Computed properties of FeCo3Ge (Cmcm)

The starting structure is a calculated one from the Alexandria database (agm005812331).

Method
r2SCAN: meta-GGA DFT (our DFT code), gave the structure
HSE06: hybrid DFT (our DFT code), at the r2SCAN geometry
PBEsol: plane-wave DFT (our DFT code), relaxed for itself

Computing times, on virtual CPUs of a shared AMD EPYC server
Method | k-points | One run
r2SCAN (our DFT code) | 8×8×7 | 2.1 min on 2 CPUs
r2SCAN (GPAW) | 8×8×7 | not given
PBEsol (our DFT code) | 8×8×7 | 2.3 min on 1 CPU
r2SCAN+rVV10 (our DFT code) | 8×8×7 | 68 s on 2 CPUs
HSE06 (our DFT code) | 8×8×7 | 80 s on 16 CPUs
PBEsol+DMFT (w2dynamics) | 10×8×10 | not given
One run is the wall time to compute the 10-atom cell from scratch, at fixed geometry with those k-points, plus any analysis of its bands, orbitals and charges, which differs between methods. DMFT's k-points and times are for primitive cells, which can have fewer atoms, and one run covers its bands and all the iterations of its loop.

r2SCAN tends to overstate a metal's moments. HSE06 tends to make a metal's bands too wide and its moments too large, so a GGA is often nearer to measurement. Bulk FeCo3Ge was computed with parallel spins. At its relaxed geometry under PBEsol, the lower of two antiparallel starts ends about 50 meV per magnetic atom higher, and no other order was tried. The k-mesh alone can make changes of about 3% in the density of states, so its trend here is hardly resolved.

Structure
The crystal is orthorhombic (Cmcm). Its primitive cell in POSCAR format:
FeCo3Ge
1.0
2.0014 -7.1428 0
2.0014 7.1428 0
0 0 4.0081
Fe Co Ge
2 6 2
Direct
0.8518 0.1482 0.75
0.1482 0.8518 0.25
0.45 0.55 0.75
0.55 0.45 0.25
0.2501 0.7499 0.75
0.7499 0.2501 0.25
0.0502 0.9498 0.75
0.9498 0.0502 0.25
0.6509 0.3491 0.75
0.3491 0.6509 0.25

Properties
Method | Formation energy (eV/atom) | Spin moment per atom (μB) | Volume per atom (Å³) | Bulk modulus (GPa)
r2SCAN | −0.146 | 1.52 | 11.46 | n/a
HSE06 | n/a | 1.60 | n/a | n/a
PBEsol | −0.125 | 1.28 | 11.06 | 220

It has no band gap in r2SCAN, and the states at the Fermi level are mainly Co d. It has none in HSE06 either. Dynamical mean-field theory (PBEsol+DMFT in w2dynamics; U = 7.3 eV and J = 0.88 eV on Co d; U = 6.6 eV and J = 0.82 eV on Fe d) describes the paramagnet at 600 K. Such results depend on U and J. The paramagnet is a bad metal, in which d electrons of Fe scatter too strongly to form quasiparticles, so it has no mass enhancement. It has unscreened d moments of up to 2.5 μB.

Stability
At 0 K, PBEsol finds no imaginary vibration at the zone centre.